Relaxed structures: La2OSe2

In La2OSe2, every Se atom was replaced by S or Te. Each began in the structure of La2OSe2, and the atoms and the lattice relaxed within its symmetry.

La2OSe2 (Ibam), relaxed in r2SCAN (our DFT code):
{"group": "Ibam", "cell": {"a": 6.609, "b": 12.182, "c": 6.086}, "sites": [["La", "8j", 0.2017, 0.1052, 0.5], ["O", "4a", 0, 0, 0.25], ["Se", "8j", 0.1685, 0.3542, 0.5]]}

La2OSe2 (Ibam), relaxed in AM05 (VASP):
{"group": "Ibam", "cell": {"a": 6.509, "b": 12.082, "c": 6.017}, "sites": [["La", "8j", 0.202, 0.1057, 0.5], ["O", "4a", 0, 0, 0.25], ["Se", "8j", 0.1695, 0.3539, 0.5]]}

La2OSe2 (Ibam), relaxed in TM (VASP):
{"group": "Ibam", "cell": {"a": 6.487, "b": 12.214, "c": 6.057}, "sites": [["La", "8j", 0.2014, 0.1064, 0.5], ["O", "4a", 0, 0, 0.25], ["Se", "8j", 0.1729, 0.3537, 0.5]]}

La2OSe2 (Ibam), relaxed in r2SCAN+D3(BJ)-ATM (our DFT code):
{"group": "Ibam", "cell": {"a": 6.558, "b": 12.17, "c": 6.067}, "sites": [["La", "8j", 0.2017, 0.1057, 0.5], ["O", "4a", 0, 0, 0.25], ["Se", "8j", 0.1696, 0.3539, 0.5]]}

La2OSe2 (Ibam), relaxed in LDA (CP2K):
{"group": "Ibam", "cell": {"a": 6.443, "b": 12.051, "c": 5.988}, "sites": [["La", "8j", 0.2023, 0.1068, 0.5], ["O", "4a", 0, 0, 0.25], ["Se", "8j", 0.1712, 0.354, 0.5]]}

La2OS2 (Ibam), relaxed in TM (VASP):
{"group": "Ibam", "cell": {"a": 6.365, "b": 11.762, "c": 5.91}, "sites": [["La", "8j", 0.2101, 0.1094, 0.5], ["O", "4a", 0, 0, 0.25], ["S", "8j", 0.1699, 0.3545, 0.5]]}

La2OS2 (Ibam), relaxed in r2SCAN+D3(BJ)-ATM (our DFT code):
{"group": "Ibam", "cell": {"a": 6.459, "b": 11.692, "c": 5.918}, "sites": [["La", "8j", 0.2109, 0.1083, 0.5], ["O", "4a", 0, 0, 0.25], ["S", "8j", 0.1652, 0.3548, 0.5]]}

La2OS2 (Ibam), relaxed in LDA (CP2K):
{"group": "Ibam", "cell": {"a": 6.325, "b": 11.612, "c": 5.838}, "sites": [["La", "8j", 0.2112, 0.1096, 0.5], ["O", "4a", 0, 0, 0.25], ["S", "8j", 0.1679, 0.3547, 0.5]]}

La2OTe2 (Ibam), relaxed in PBEsol (our DFT code):
{"group": "Ibam", "cell": {"a": 6.752, "b": 12.891, "c": 6.251}, "sites": [["La", "8j", 0.188, 0.1, 0.5], ["O", "4a", 0, 0, 0.25], ["Te", "8j", 0.1719, 0.3516, 0.5]]}

La2OTe2 (Ibam), relaxed in AM05 (VASP):
{"group": "Ibam", "cell": {"a": 6.787, "b": 12.891, "c": 6.256}, "sites": [["La", "8j", 0.1876, 0.0998, 0.5], ["O", "4a", 0, 0, 0.25], ["Te", "8j", 0.1711, 0.3518, 0.5]]}

La2OTe2 (Ibam), relaxed in TM (VASP):
{"group": "Ibam", "cell": {"a": 6.786, "b": 12.997, "c": 6.294}, "sites": [["La", "8j", 0.188, 0.1001, 0.5], ["O", "4a", 0, 0, 0.25], ["Te", "8j", 0.1735, 0.3518, 0.5]]}

La2OTe2 (Ibam), relaxed in r2SCAN+D3(BJ)-ATM (our DFT code):
{"group": "Ibam", "cell": {"a": 6.853, "b": 12.998, "c": 6.316}, "sites": [["La", "8j", 0.1874, 0.0997, 0.5], ["O", "4a", 0, 0, 0.25], ["Te", "8j", 0.1716, 0.3521, 0.5]]}

La2OTe2 (Ibam), held on the lattice of La2OSe2, relaxed in HSE06 (our DFT code):
{"group": "Ibam", "cell": {"a": 6.631, "b": 12.102, "c": 6.061}, "sites": [["La", "8j", 0.1893, 0.1044, 0.5], ["O", "4a", 0, 0, 0.25], ["Te", "8j", 0.1628, 0.3557, 0.5]]}

La2OTe2 (Ibam), held on the lattice of La2OSe2, relaxed in PBEsol (our DFT code):
{"group": "Ibam", "cell": {"a": 6.464, "b": 12.103, "c": 6.011}, "sites": [["La", "8j", 0.1916, 0.1047, 0.5], ["O", "4a", 0, 0, 0.25], ["Te", "8j", 0.168, 0.354, 0.5]]}

La2OTe2 (Ibam), held on the lattice of La2OSe2, relaxed in r2SCAN (our DFT code):
{"group": "Ibam", "cell": {"a": 6.609, "b": 12.181, "c": 6.086}, "sites": [["La", "8j", 0.1903, 0.1043, 0.5], ["O", "4a", 0, 0, 0.25], ["Te", "8j", 0.1656, 0.3548, 0.5]]}

La2OTe2 (Ibam), held on the lattice of La2OSe2, relaxed in TM (VASP):
{"group": "Ibam", "cell": {"a": 6.488, "b": 12.213, "c": 6.057}, "sites": [["La", "8j", 0.1914, 0.1049, 0.5], ["O", "4a", 0, 0, 0.25], ["Te", "8j", 0.1694, 0.354, 0.5]]}

La2OTe2 (Ibam), held on the lattice of La2OSe2, relaxed in r2SCAN+D3(BJ)-ATM (our DFT code):
{"group": "Ibam", "cell": {"a": 6.558, "b": 12.17, "c": 6.067}, "sites": [["La", "8j", 0.1907, 0.1045, 0.5], ["O", "4a", 0, 0, 0.25], ["Te", "8j", 0.1667, 0.3545, 0.5]]}
